Relaxed structures: InGa5PAs5

One point defect at a time was put into InGa5PAs5: Ga vacancy (site 5 of 5); Cu interstitial. The perfect cell has 36 atoms. Its lattice was held, and the atoms relaxed.

A neutral Ga vacancy (site 5 of 5) in InGa5PAs5 (P3m1), 36-atom cell, spin-polarized, relaxed in PBEsol (VASP):
{"group": "P31m", "cell": {"a": 6.973, "c": 19.765}, "sites": [["As", "1a", 0, 0, 0.1524], ["As", "1a", 0, 0, 0.5391], ["As", "2b", "1/3", "2/3", 0.0373], ["As", "2b", "1/3", "2/3", 0.5388], ["As", "3c", 0, 0.3289, 0.2071], ["As", "3c", 0, 0.3346, 0.7048], ["As", "3c", 0, 0.6652, 0.3729], ["Ga", "1a", 0, 0, 0.6646], ["Ga", "2b", "1/3", "2/3", 0.1599], ["Ga", "2b", "1/3", "2/3", 0.6636], ["Ga", "3c", 0, 0.3306, 0.3322], ["Ga", "3c", 0, 0.3323, 0.83], ["Ga", "3c", 0, 0.6665, 0.4981], ["In", "3c", 0, 0.7341, 0.9964], ["P", "3c", 0, 0.6686, 0.8663]]}

A neutral Cu interstitial in InGa5PAs5 (P3m1), 36-atom cell, relaxed in PBEsol (VASP):
37
Lattice="0 -6.9729 0 -6.0387 3.4864 0 0 0 -19.7649" pbc="T T T"
In -1.987 -3.439 -19.555
In -0.013 -6.853 -19.549
In -4.081 0.046 -19.549
P -0.003 -6.903 -17.038
P -2.012 -3.424 -17.042
P -4.034 0.062 -17.038
Ga -4.028 -4.584 -16.353
Ga -2.016 -1.098 -16.353
Ga -0.004 -4.584 -16.339
As -4.027 -4.585 -13.912
As -0.002 -4.585 -13.903
As -2.015 -1.099 -13.912
Ga -2.016 -5.748 -13.12
Ga -4.026 -2.261 -13.12
Ga -0.001 -2.259 -13.12
As -2.007 -5.749 -10.679
As -4.025 -2.262 -10.678
As -6.035 1.221 -10.679
Ga -6.035 -3.429 -9.905
Ga -2.012 -3.424 -9.905
Ga -4.019 0.062 -9.905
As -6.033 -3.439 -7.453
As -2.019 -3.42 -7.454
As -4.01 0.066 -7.453
Ga -4.02 -4.59 -6.658
Ga -6.034 -1.102 -6.741
Ga -2.007 -1.102 -6.658
As -4.013 -4.593 -4.201
As -6.025 -1.107 -4.244
As -2 -1.107 -4.201
Ga -2.011 -5.762 -3.423
Ga -4.003 -2.275 -3.426
Ga -6.025 1.23 -3.423
Cu -0.023 -4.573 -1.707
As -3.992 -2.281 -0.953
As -2.075 -5.772 -0.948
As -0.01 -2.195 -0.948
